Relaxed structures: MgSnPAs

In MgSnPAs, every Sn atom was replaced by Si, Ge or Pb. Each began in the structure of MgSnPAs, and the atoms and the lattice relaxed within its symmetry.

MgSnPAs (I212121), relaxed in WC (GPAW):
{"group": "I2_12_12_1", "cell": {"a": 5.928, "b": 6.028, "c": 11.676}, "sites": [["As", "4a", 0.2421, 0.5, 0.75], ["Mg", "4c", 0, 0.25, 0.6156], ["P", "4b", 0.25, 0.0096, 0], ["Sn", "4c", 0, 0.25, 0.1239]]}

MgSiPAs (I212121), relaxed in WC (GPAW):
{"group": "I2_12_12_1", "cell": {"a": 5.792, "b": 5.88, "c": 10.341}, "sites": [["As", "4a", 0.2176, 0.5, 0.25], ["Mg", "4c", 0, 0.25, 0.6157], ["P", "4b", 0.25, 0.0456, 0], ["Si", "4c", 0, 0.25, 0.121]]}

MgGePAs (I212121), relaxed in WC (GPAW):
{"group": "I2_12_12_1", "cell": {"a": 5.82, "b": 5.918, "c": 10.821}, "sites": [["As", "4a", 0.2312, 0.5, 0.25], ["Ge", "4c", 0, 0.25, 0.1224], ["Mg", "4c", 0, 0.25, 0.6153], ["P", "4b", 0.25, 0.0339, 0]]}

MgPbPAs (I212121), relaxed in WC (GPAW):
{"group": "I2_12_12_1", "cell": {"a": 5.962, "b": 6.102, "c": 12.086}, "sites": [["As", "4a", 0.2263, 0.5, 0.75], ["Mg", "4c", 0, 0.25, 0.6143], ["P", "4b", 0.25, 0.0011, 0.5], ["Pb", "4c", 0, 0.25, 0.1254]]}

MgGePAs (I212121), held on the lattice of MgSnPAs, relaxed in r2SCAN (our DFT code):
{"group": "I2_12_12_1", "cell": {"a": 5.955, "b": 6.027, "c": 11.716}, "sites": [["As", "4a", 0.2261, 0.5, 0.25], ["Ge", "4c", 0, 0.25, 0.1214], ["Mg", "4c", 0, 0.25, 0.6185], ["P", "4b", 0.25, 0.035, 0]]}

MgGePAs (I212121), held on the lattice of MgSnPAs, relaxed in PBEsol (our DFT code):
{"group": "I2_12_12_1", "cell": {"a": 5.931, "b": 6.028, "c": 11.683}, "sites": [["As", "4a", 0.227, 0.5, 0.25], ["Ge", "4c", 0, 0.25, 0.1216], ["Mg", "4c", 0, 0.25, 0.6175], ["P", "4b", 0.25, 0.0356, 0]]}

MgGePAs (I212121), held on the lattice of MgSnPAs, relaxed in WC (GPAW):
{"group": "I2_12_12_1", "cell": {"a": 5.928, "b": 6.028, "c": 11.675}, "sites": [["As", "4a", 0.2277, 0.5, 0.25], ["Ge", "4c", 0, 0.25, 0.1217], ["Mg", "4c", 0, 0.25, 0.6173], ["P", "4b", 0.25, 0.0351, 0]]}

MgGePAs (I212121), held on the lattice of MgSnPAs, relaxed in LDA (CP2K):
{"group": "I2_12_12_1", "cell": {"a": 5.89, "b": 5.977, "c": 11.567}, "sites": [["As", "4a", 0.2253, 0.5, 0.25], ["Ge", "4c", 0, 0.25, 0.1212], ["Mg", "4c", 0, 0.25, 0.6195], ["P", "4b", 0.25, 0.0364, 0]]}
